Crystal record: SrMg2Ag2 (I4/mmm)

SrMg2Ag2 was built from SrMg2Zn2 (I4/mmm) by replacing Zn by Ag.

The geometry is from PBEsol (our DFT code, 420 eV cutoff) under symmetry constraints. Values from the hybrid HSE06 (our DFT code), the machine-learned potential PET-OMat-S and r2SCAN (our DFT code) follow a separate relaxation.

Computing times, on virtual CPUs of a shared Intel Xeon server
Method | k-points | One run
PBEsol (our DFT code) | 8×8×8 | 48 s on 1 CPU
r2SCAN (our DFT code) | 8×8×8 | 37 s on 1 CPU
MS-PBEl (VASP) | 8×8×8 | not given
HISS (our DFT code) | 7×7×7 | 39 s on 6 CPUs
HSE06 (our DFT code) | 7×7×7 | 42 s on 6 CPUs
PET-OMat-S | n/a | under 1 s on 1 CPU
One run is the wall time to compute the 5-atom cell from scratch, at fixed geometry with those k-points, plus any analysis of its bands, orbitals and charges, which differs between methods.

PBEsol: This metal's shear constants change too much with the k-mesh or smearing to give. HSE06 tends to make a metal's bands too wide and its moments too large, so a GGA is often nearer to measurement. The density of states is a broadened average over interpolated bands, and can be 20% or more from the value at the Fermi level itself.

The crystal is tetragonal (I4/mmm). Its primitive cell in JSON:
{"lattice_angstrom": [[0.0, -4.3811, 0.0], [-4.3811, 0.0, 0.0], [2.1906, -2.1906, -6.2951]], "species": ["Mg", "Mg", "Ag", "Ag", "Sr"], "fractional": [[0.75, 0.75, 0.5], [0.25, 0.25, 0.5], [0.39, 0.61, 0.2199], [0.61, 0.39, 0.7801], [0.0, 0.0, 0.0]]}

At 0 K, PBEsol finds no imaginary vibration at the zone centre.

Property | PBEsol | HSE06 | PET-OMat-S | r2SCAN
Formation energy (eV/atom) | −0.230 | −0.208 | −0.256 | −0.220
Volume per atom (Å³) | 24.17 | 25.55 | 25.45 | 24.83
Bulk modulus (GPa) | 45 | 39 | 37 | 43
Density of states at E_F (states/eV per atom) | 0.54 | 0.50 | n/a | 0.51
Highest phonon at Γ (cm⁻¹) | 253 | 233 | 227 | 248

It has no band gap in PBEsol. It has none in HISS or HSE06 either.